Crystal record: MnOsPtGa (R3m)

MnOsPtGa was derived from MnRuPtGa (F-43m; itself made from Co2MnGa by substitution) by replacing Ru by Os.

The geometry is from PBE (VASP, 500 eV cutoff) under symmetry constraints. Values from the machine-learned potential PET-OMat-S follow a separate relaxation.

Computing times, on virtual CPUs of a shared server
Method | k-points | One run
PBE (VASP) | 11×11×11 | 2.9 min on 12 CPUs
PET-OMat-S | n/a | under 1 s on 1 CPU
One run is the wall time to compute the 8-atom cell from scratch, at fixed geometry with those k-points, plus any analysis of its bands, orbitals and charges, which differs between methods.

The relaxed crystal lies within 0.1 Å of the higher symmetry F-43m. In a test of crystals so near a higher symmetry, about one in twenty had stopped over 1 meV per atom short of its minimum. The density of states is a broadened average over interpolated bands, and can be 20% or more from the value at the Fermi level itself. The formation energy's elemental references include antiferromagnetic fcc Mn. Bulk MnOsPtGa was computed with one antiparallel order, which can lower its symmetry. At its relaxed geometry under PBE, the parallel order ends about 30 meV per magnetic atom higher, and no other order was tried. The k-mesh alone can make changes of about 3% in the density of states, so its trend here is hardly resolved.

Formation energy (eV/atom): PBE gives −0.178, PET-OMat-S gives −0.191
Volume per atom (Å³): PBE gives 14.32, PET-OMat-S gives 14.36
Bulk modulus (GPa): PET-OMat-S gives 203
Density of states within 0.4 eV of E_F (states/eV per atom): PBE gives 0.62

It has no band gap in PBE, and the states at the Fermi level are mainly Os d and Mn d.

At 0 K, PET-OMat-S finds no imaginary vibration in a supercell of 32 atoms.

{"space_group": "R3m (No. 160, hexagonal axes)", "abc_angstrom": [4.322, 4.322, 10.625], "angles": [90, 90, 120], "sites": [["Mn", "3a", 0, 0, 0.4993], ["Ga", "3a", 0, 0, 0.9999], ["Os", "3a", 0, 0, 0.2514], ["Pt", "3a", 0, 0, 0.7494]]}